Mn3Ta2O8 (C2/c)

The starting structure is that of Zn3Ta2O8 (C2/c), with Zn replaced by Mn.

VASP relaxed the atoms and the lattice in PBE+U, with PBE PAW potentials (O, Mn_pv, Ta_pv), a 520 eV cutoff, Gaussian smearing of 0.05 eV, U = 3.9 eV on Mn d and 4×4×3 k-points along the computed cell's own vectors. r2SCAN was run once at that geometry, with no U, from the same starting spins. The spins are collinear and spin–orbit coupling is left out, so no moment has an orbital part. An atom's moment is the part within a sphere round it, so the atoms' moments needn't add up to the cell's. In a test, such moments on V to Ni lay typically 0.2 to 0.4 μB from measured ordered moments. In a test, a search of spin orders like the one below ended with antiparallel spins for three in four known antiferromagnets, and with parallel ones for seven in eight ferromagnets.

Computing times, on virtual CPUs of a shared Intel Xeon server
Method | k-points | Work | Runs | Total CPU time
PBE+U (VASP) | 4×4×3 | 1 cell of 26 atoms, relaxed | 6 | 3 h
r2SCAN (VASP) | 4×4×3 | 1 cell of 26 atoms, fixed geometry | 1 | 62 min
A total includes any relaxation, mostly from another method's geometry, and further runs for band edges, spin states, other properties or references, whose cells and meshes can differ.

The PBE+U formation energy is against the pure elements, each relaxed by the same method but with no U on Mn. It includes the fitted corrections of Wang et al. (2021) that the Materials Project uses: −0.687 eV for each O and −1.668 eV for each Mn. In a test on known compounds, such values lay typically 0.05 eV per atom from measured enthalpies, and over 0.18 in one case of ten. It doesn't show whether the crystal is stable against other compounds.

The crystal is monoclinic (C2/c). Its 26-atom cell in fractional coordinates:
a, b, c = 6.326, 6.326, 9.688 Å; α, β, γ = 107.57°, 107.57°, 86.27°
O 0.4117 0.1778 0.1506
O 0.8222 0.5883 0.3494
O 0.5883 0.8222 0.8494
O 0.1778 0.4117 0.6506
O 0.5895 0.3005 0.9208
O 0.6995 0.4105 0.5792
O 0.4105 0.6995 0.0792
O 0.3005 0.5895 0.4208
O 0.717 0.9997 0.65
O 0.0003 0.283 0.85
O 0.8671 0.0624 0.3982
O 0.9376 0.1329 0.1018
O 0.1329 0.9376 0.6018
O 0.0624 0.8671 0.8982
O 0.9997 0.717 0.15
O 0.283 0.0003 0.35
Mn 0.2486 0.7514 0.75
Mn 0.7514 0.2486 0.25
Mn 0.6298 0.6932 0.4964
Mn 0.3068 0.3702 0.0036
Mn 0.3702 0.3068 0.5036
Mn 0.6932 0.6298 0.9964
Ta 0.7825 0.061 0.8743
Ta 0.939 0.2175 0.6257
Ta 0.2175 0.939 0.1257
Ta 0.061 0.7825 0.3743

Spin moments in μB, in the same order of atoms:
PBE+U: 0.00 0.00 0.00 0.00 0.00 0.00 0.00 0.00 0.00 0.00 −0.01 −0.01 0.01 0.01 0.00 0.00 4.57 −4.57 4.58 4.58 −4.58 −4.58 0.01 0.01 −0.01 −0.01
r2SCAN: 0.00 0.00 0.00 0.00 0.00 0.00 0.00 0.00 0.02 0.02 −0.02 −0.02 0.02 0.02 −0.02 −0.02 4.47 −4.47 4.48 4.48 −4.48 −4.48 0.02 0.02 −0.02 −0.02

Net spin moment of the 26-atom cell: PBE+U gives 0.00 μB, r2SCAN gives 0.00 μB
Formation energy: PBE+U gives −2.765 eV/atom
Volume: PBE+U gives 13.55 Å³ per atom

In PBE+U the state given has antiparallel spins that cancel, and a gap at the computed k-points. Its spins started with sizes of 5 μB on Mn. The crystal was first relaxed from a start with parallel spins, and two other patterns of signs were then tried at that geometry. The lower lay 25 meV per atom of Mn below the first state, so it was relaxed in its turn and is the one given. The first had parallel spins, with a net moment of 30.00 μB for this cell. An order that wasn't tried may lie lower. The relaxation kept the symmetry of the atoms and their starting spins. Any distortions of under 0.02 Å were then averaged out.